Crystal record: FeWP2 (P63/mmc)

The starting structure is a calculated one from the Alexandria database (agm002232340).

VASP relaxed the cell in PBEsol, with PBE PAW potentials (P, Fe, W_sv), a 500 eV cutoff, Gaussian smearing of 0.1 eV. That geometry also served for TASK (VASP). A copy was also relaxed with the machine-learned potential PET-OMat-S.

Computing times, on virtual CPUs of a shared Intel Xeon server
Method | k-points | One run
PBEsol (VASP) | 13×13×3 | not given
r2SCAN (Quantum ESPRESSO) | 13×13×3 | 6.5 min on 6 CPUs
TASK (VASP) | 13×13×3 | not given
PET-OMat-S | n/a | under 1 s on 1 CPU
PBEsol+DMFT (w2dynamics) | 12×12×4 | not given
One run is the wall time to compute the 8-atom cell from scratch, at fixed geometry with those k-points, plus any analysis of its bands, orbitals and charges, which differs between methods. DMFT's k-points and times are for primitive cells, which can have fewer atoms, and one run covers its bands and all the iterations of its loop.

A machine-learned potential finds that this structure, once disturbed, distorts and gains at least 7 meV per atom. The properties listed below are for a state with no moment on Fe. The formation energy's elemental references include orthorhombic P. TASK is a meta-GGA for band gaps, whose exchange depends strongly on the kinetic energy density, with LDA correlation. The density of states is a broadened average over interpolated bands, and can be 20% or more from the value at the Fermi level itself.

data_FeWP2
_symmetry_space_group_name_H-M 'P63/mmc'
_symmetry_Int_Tables_number 194
_cell_length_a 3.251
_cell_length_b 3.251
_cell_length_c 11.255
_cell_angle_alpha 90
_cell_angle_beta 90
_cell_angle_gamma 120
loop_
_atom_site_label
_atom_site_fract_x
_atom_site_fract_y
_atom_site_fract_z
P1 0.3333 0.6667 0.1084
Fe1 0 0 0
W1 0 0 0.25

Formation energy (eV/atom): PBEsol gives −0.572, PET-OMat-S gives −0.452
Volume per atom (Å³): PBEsol gives 12.88, PET-OMat-S gives 13.26
Bulk modulus (GPa): PET-OMat-S gives 182
Density of states within 0.4 eV of E_F (states/eV per atom): PBEsol gives 0.70, TASK gives 0.64

It has no band gap in PBEsol, and the states at the Fermi level are mainly Fe d. Dynamical mean-field theory (PBEsol+DMFT in w2dynamics; U = 6.6 eV and J = 0.82 eV on Fe d; a static U of 2 eV on P p) describes the paramagnet at 600 K. Such results depend on U and J, and some true Mott insulators stay metals. The paramagnet is a Fermi liquid. It has a mass enhancement of 1.4 and no large unscreened d moment.

At 0 K, PET-OMat-S finds it unstable, with imaginary vibration in a supercell of 32 atoms (down to 120i cm⁻¹).